Computed properties of Hf4ZnSnO2 (P-6m2)

Hf4ZnSnO2 was modelled from Hf4ZnSnN2 (P-6m2) by replacing N by O.

Method
PBEsol: plane-wave DFT, gave the structure
HSE06: hybrid DFT, at the PBEsol geometry
SevenNet-l3i5: machine-learned potential, relaxed for itself

Computing times, on virtual CPUs of a shared AMD EPYC server
Method | k-points | One run
PBEsol | 14×14×3 | 71 s on 1 CPU
r2SCAN | 14×14×3 | 97 s on 1 CPU
HSE06 | 11×11×3 | 65 s on 8 CPUs
SevenNet-l3i5 | n/a | under 1 s on 1 CPU
One run is the wall time to compute the 8-atom cell from scratch, at fixed geometry with those k-points, plus any analysis of its bands, orbitals and charges, which differs between methods.

A machine-learned potential finds that this structure, once disturbed, distorts and gains at least 46 meV per atom. HSE06 tends to make a metal's bands too wide and its moments too large, so a GGA is often nearer to measurement. The density of states is a broadened average over interpolated bands, and can be 20% or more from the value at the Fermi level itself.

Structure
The crystal is hexagonal (P-6m2). Its primitive cell in POSCAR format:
Hf4ZnSnO2
1.0
3.196 0 0
-1.598 2.7678 0
0 0 14.2564
O Zn Sn Hf
2 1 1 4
Direct
0.6667 0.3333 0.2404
0.6667 0.3333 0.7596
0 0 0
0.3333 0.6667 0.5
0 0 0.3337
0 0 0.6663
0.3333 0.6667 0.1518
0.3333 0.6667 0.8482

Stability
At 0 K, PBEsol finds no imaginary vibration at the zone centre, though SevenNet-l3i5 finds it unstable, with imaginary vibration in a supercell of 32 atoms (down to 71i cm⁻¹).

Properties
Property | PBEsol | HSE06 | SevenNet-l3i5
Formation energy (eV/atom) | −1.242 | n/a | −1.267
Volume per atom (Å³) | 15.76 | n/a | 16.61
Bulk modulus (GPa) | 144 | n/a | 126
Density of states at E_F (states/eV per atom) | 0.59 | 0.48 | n/a
Shear modulus (GPa) | 50 | n/a | 35
Debye temperature from elasticity (K) | 269 | n/a | 229

It has no band gap in PBEsol, and the states at the Fermi level are mainly Hf d. It has none in HSE06 either.